Crystal record: InGa4P2Bi3 (I-4m2)

This crystal was built from InGa4P2As3 (I-4m2; itself made from GaAs by substitution) by replacing As by Bi.

Method
VASP relaxed the cell in r2SCAN, with PBE PAW potentials (P, Ga_d, In_d, Bi_d), a 450 eV cutoff, Gaussian smearing of 0.1 eV. A copy was also relaxed with PBEsol (VASP) and the machine-learned potential MACE-MPA-0.

Computing times, on virtual CPUs of a shared Intel Xeon server
Method | k-points | One run
r2SCAN (VASP) | 8×8×8 | 3.5 min on 8 CPUs
PBEsol (VASP) | 8×8×8 | 2.5 min on 4 CPUs
HSE06 (VASP) | 4×4×4 | 27 min on 16 CPUs
MACE-MPA-0 | n/a | under 1 s on 1 CPU
One run is the wall time to compute the 10-atom cell from scratch, at fixed geometry with those k-points, plus any analysis of its bands, orbitals and charges, which differs between methods.

The formation energy's elemental references include orthorhombic P. The density of states is a broadened average over interpolated bands, and can be 20% or more from the value at the Fermi level itself.

Structure
The crystal is tetragonal (I-4m2). Its primitive cell in JSON:
{"lattice_angstrom": [[0.0, -4.2917, 0.0], [-4.2917, 0.0, 0.0], [2.1458, -2.1458, -15.2315]], "species": ["P", "P", "Ga", "Ga", "Ga", "Ga", "Bi", "Bi", "Bi", "In"], "fractional": [[0.5475, 0.9525, 0.9049], [0.9525, 0.5475, 0.0951], [0.4119, 0.5881, 0.1761], [0.8042, 0.1958, 0.3917], [0.1958, 0.8042, 0.6083], [0.5881, 0.4119, 0.8239], [0.3579, 0.1421, 0.2843], [0.75, 0.75, 0.5], [0.1421, 0.3579, 0.7157], [0.0, 0.0, 0.0]]}

Properties
Formation energy (eV/atom): r2SCAN gives −0.120, PBEsol gives −0.024, MACE-MPA-0 gives −0.086
Volume per atom (Å³): r2SCAN gives 28.05, PBEsol gives 27.78, MACE-MPA-0 gives 28.82
Bulk modulus (GPa): MACE-MPA-0 gives 51
Density of states at E_F (states/eV per atom): r2SCAN gives 0.05, PBEsol gives 0.10

It has no band gap in r2SCAN.

Stability
At 0 K, r2SCAN finds it unstable, with imaginary vibration at the zone centre (down to 27i cm⁻¹), though PBEsol finds no imaginary vibration at the zone centre.